Relaxed structures: BeZn4Se3Te2

Films of BeZn4Se3Te2 with (100) faces were cut to different thicknesses. Each has the bulk's composition, and bare surfaces. Indices refer to the conventional cell of the ordered crystal (Imm2). The in-plane lattice was held at the bulk's, and all atoms relaxed.

The (100) surface of BeZn4Se3Te2 (Imm2), 4.0 Å film, relaxed in HSE06:
20
Lattice="28.9256 0 0 0 4.088 0 0 0 15.0187" pbc="T T F"
Te 15.612 0 6.059
Te 26.992 0 6.218
Se 10.121 0 6.379
Se 4.124 0 6.475
Se 21.618 0 6.476
Zn 14.482 2.044 7.128
Be 26.088 2.044 7.149
Zn 9.092 2.044 7.164
Zn 3.147 2.044 7.335
Zn 20.584 2.044 7.253
Zn 17.61 0 7.684
Zn 6.121 0 7.766
Zn 0.02 0 7.891
Be 11.625 0 7.87
Zn 23.554 0 7.855
Se 7.155 2.044 8.543
Se 18.586 2.044 8.544
Se 24.584 2.044 8.639
Te 12.53 2.044 8.801
Te 1.149 2.044 8.96

The (100) surface of BeZn4Se3Te2 (Imm2), 4.0 Å film, relaxed in PBEsol:
20
Lattice="28.5477 0 0 0 4.0481 0 0 0 15.0187" pbc="T T F"
Te 15.399 0 6.071
Te 26.64 0 6.202
Se 9.98 0 6.361
Se 4.07 0 6.47
Se 21.337 0 6.466
Zn 8.977 2.024 7.173
Zn 14.294 2.024 7.154
Be 25.751 2.024 7.161
Zn 3.109 2.024 7.343
Zn 20.318 2.024 7.259
Zn 17.383 0 7.676
Zn 6.045 0 7.759
Zn 23.251 0 7.845
Zn 0.02 0 7.865
Be 11.478 0 7.858
Se 18.344 2.024 8.549
Se 7.063 2.024 8.552
Se 24.254 2.024 8.657
Te 12.366 2.024 8.817
Te 1.125 2.024 8.948

The (100) surface of BeZn4Se3Te2 (Imm2), 4.0 Å film, relaxed in r2SCAN:
20
Lattice="28.7488 0 0 0 4.0756 0 0 0 15.0187" pbc="T T F"
Te 15.515 0 6.071
Te 26.833 0 6.212
Se 10.041 0 6.37
Se 4.102 0 6.482
Se 21.485 0 6.476
Zn 14.404 2.038 7.145
Zn 9.027 2.038 7.157
Be 25.925 2.038 7.156
Zn 3.137 2.038 7.339
Zn 20.463 2.038 7.251
Zn 17.511 0 7.68
Zn 6.088 0 7.768
Zn 0.029 0 7.873
Be 11.551 0 7.863
Zn 23.401 0 7.862
Se 7.11 2.038 8.543
Se 18.476 2.038 8.537
Se 24.416 2.038 8.649
Te 12.459 2.038 8.807
Te 1.14 2.038 8.947

The (100) surface of BeZn4Se3Te2 (Imm2), 6.1 Å film, relaxed in HSE06:
30
Lattice="28.9256 0 0 0 4.088 0 0 0 17.0374" pbc="T T F"
Te 16.044 0 6.181
Te 27.03 0 6.258
Se 4.406 0 6.365
Se 21.776 0 6.373
Se 10.153 0 6.553
Zn 14.661 2.044 6.84
Zn 3.226 2.044 6.851
Zn 20.618 2.044 6.906
Zn 8.954 2.044 6.971
Be 25.995 2.044 6.975
Zn 5.625 0 8.519
Be 11.227 0 8.519
Zn 17.328 0 8.519
Zn 23.003 0 8.519
Zn 28.446 0 8.519
Te 1.21 2.044 8.519
Se 7.078 2.044 8.519
Te 12.667 2.044 8.519
Se 18.799 2.044 8.519
Se 24.47 2.044 8.519
Zn 8.954 2.044 10.066
Zn 20.618 2.044 10.131
Be 25.995 2.044 10.063
Zn 3.226 2.044 10.187
Zn 14.661 2.044 10.197
Se 10.153 0 10.484
Se 4.406 0 10.673
Se 21.776 0 10.664
Te 27.03 0 10.779
Te 16.044 0 10.857

The (100) surface of BeZn4Se3Te2 (Imm2), 6.1 Å film, relaxed in PBEsol:
30
Lattice="28.5477 0 0 0 4.0481 0 0 0 17.0374" pbc="T T F"
Te 15.857 0 6.194
Te 26.695 0 6.256
Se 4.345 0 6.372
Se 21.503 0 6.377
Se 10.016 0 6.551
Zn 3.186 2.024 6.904
Zn 14.501 2.024 6.893
Zn 8.836 2.024 7.02
Zn 20.368 2.024 6.953
Be 25.662 2.024 6.993
Zn 5.518 0 8.519
Be 11.069 0 8.519
Zn 17.093 0 8.519
Zn 22.682 0 8.519
Zn 28.043 0 8.519
Te 1.164 2.024 8.519
Se 6.952 2.024 8.519
Te 12.502 2.024 8.519
Se 18.542 2.024 8.519
Se 24.125 2.024 8.519
Zn 8.836 2.024 10.018
Be 25.662 2.024 10.045
Zn 3.186 2.024 10.134
Zn 14.501 2.024 10.144
Zn 20.368 2.024 10.084
Se 10.016 0 10.486
Se 4.345 0 10.665
Se 21.503 0 10.661
Te 15.857 0 10.843
Te 26.695 0 10.782

The (100) surface of BeZn4Se3Te2 (Imm2), 6.1 Å film, relaxed in r2SCAN:
30
Lattice="28.7488 0 0 0 4.0756 0 0 0 17.0374" pbc="T T F"
Te 15.966 0 6.186
Te 26.872 0 6.253
Se 4.372 0 6.372
Se 21.643 0 6.377
Se 10.07 0 6.552
Zn 3.213 2.038 6.88
Zn 14.605 2.038 6.868
Zn 20.506 2.038 6.929
Zn 8.89 2.038 6.994
Be 25.825 2.038 6.97
Zn 5.574 0 8.519
Be 11.154 0 8.519
Zn 17.23 0 8.519
Zn 22.849 0 8.519
Zn 28.259 0 8.519
Te 1.191 2.038 8.519
Se 7.013 2.038 8.519
Te 12.609 2.038 8.519
Se 18.688 2.038 8.519
Se 24.3 2.038 8.519
Zn 8.89 2.038 10.043
Zn 20.506 2.038 10.108
Be 25.825 2.038 10.068
Zn 3.213 2.038 10.157
Zn 14.605 2.038 10.169
Se 10.07 0 10.485
Se 4.372 0 10.665
Se 21.643 0 10.66
Te 26.872 0 10.785
Te 15.966 0 10.851

The (100) surface of BeZn4Se3Te2 (Imm2), 8.1 Å film, relaxed in HSE06:
40
Lattice="28.9256 0 0 0 4.088 0 0 0 19.0561" pbc="T T F"
Se 4.336 0 6.099
Te 16.232 0 6.119
Se 10.204 0 6.28
Te 26.798 0 6.438
Se 21.844 0 6.672
Zn 3.223 2.044 6.734
Zn 9.048 2.044 6.805
Zn 14.849 2.044 6.805
Zn 20.716 2.044 7.289
Be 25.903 2.044 7.341
Zn 5.699 0 8.12
Be 11.339 0 8.166
Se 7.125 2.044 8.257
Te 12.744 2.044 8.306
Zn 28.544 0 8.407
Zn 17.414 0 8.467
Te 1.282 2.044 8.457
Zn 23.075 0 8.77
Se 18.829 2.044 8.79
Se 24.515 2.044 8.999
Se 10.053 0 10.057
Se 4.366 0 10.266
Zn 8.613 2.044 10.286
Te 15.745 0 10.599
Zn 2.951 2.044 10.589
Zn 14.081 2.044 10.649
Se 21.588 0 10.799
Te 27.207 0 10.75
Zn 20.161 2.044 10.936
Be 25.802 2.044 10.89
Be 11.44 0 11.715
Zn 6.253 0 11.767
Zn 0.387 0 12.251
Zn 17.686 0 12.322
Zn 23.511 0 12.251
Se 7.381 2.044 12.384
Te 12.335 2.044 12.618
Se 24.667 2.044 12.776
Te 1.769 2.044 12.937
Se 18.799 2.044 12.957

The (100) surface of BeZn4Se3Te2 (Imm2), 8.1 Å film, relaxed in PBEsol:
40
Lattice="28.5477 0 0 0 4.0481 0 0 0 19.0561" pbc="T T F"
Se 4.278 0 6.115
Te 16.046 0 6.141
Se 10.06 0 6.275
Te 26.466 0 6.45
Se 21.574 0 6.696
Zn 3.191 2.024 6.79
Zn 8.928 2.024 6.847
Zn 14.688 2.024 6.855
Zn 20.467 2.024 7.347
Be 25.577 2.024 7.372
Zn 5.602 0 8.134
Be 11.182 0 8.163
Se 7.009 2.024 8.265
Te 12.581 2.024 8.309
Zn 28.159 0 8.431
Zn 17.178 0 8.484
Te 1.255 2.024 8.479
Zn 22.759 0 8.798
Se 18.572 2.024 8.804
Se 24.179 2.024 9.018
Se 9.905 0 10.038
Se 4.298 0 10.253
Zn 8.485 2.024 10.258
Te 15.528 0 10.577
Zn 2.904 2.024 10.572
Zn 13.885 2.024 10.626
Te 26.855 0 10.747
Se 21.283 0 10.791
Zn 19.876 2.024 10.922
Be 25.456 2.024 10.893
Zn 6.193 0 11.709
Be 11.303 0 11.684
Zn 0.414 0 12.201
Zn 23.202 0 12.209
Zn 17.465 0 12.266
Se 7.301 2.024 12.36
Te 12.192 2.024 12.606
Se 24.334 2.024 12.781
Te 1.773 2.024 12.915
Se 18.552 2.024 12.942

The (100) surface of BeZn4Se3Te2 (Imm2), 8.1 Å film, relaxed in r2SCAN:
40
Lattice="28.7488 0 0 0 4.0756 0 0 0 19.0561" pbc="T T F"
Se 4.312 0 6.11
Te 16.158 0 6.132
Se 10.115 0 6.271
Te 26.647 0 6.441
Se 21.709 0 6.688
Zn 3.22 2.038 6.76
Zn 8.979 2.038 6.815
Zn 14.793 2.038 6.827
Zn 20.599 2.038 7.316
Be 25.738 2.038 7.343
Zn 5.654 0 8.13
Be 11.261 0 8.155
Se 7.067 2.038 8.258
Te 12.682 2.038 8.296
Zn 28.367 0 8.419
Zn 17.307 0 8.484
Te 1.273 2.038 8.457
Zn 22.92 0 8.786
Se 18.712 2.038 8.795
Se 24.348 2.038 9.004
Se 9.974 0 10.052
Se 4.337 0 10.261
Zn 8.546 2.038 10.27
Te 15.647 0 10.599
Zn 2.932 2.038 10.572
Zn 13.992 2.038 10.637
Se 21.441 0 10.799
Te 27.056 0 10.761
Zn 20.028 2.038 10.926
Be 25.636 2.038 10.901
Zn 6.225 0 11.74
Be 11.364 0 11.713
Zn 0.419 0 12.229
Zn 23.354 0 12.241
Zn 17.595 0 12.296
Se 7.335 2.038 12.368
Te 12.273 2.038 12.615
Se 24.489 2.038 12.785
Te 1.783 2.038 12.925
Se 18.687 2.038 12.946
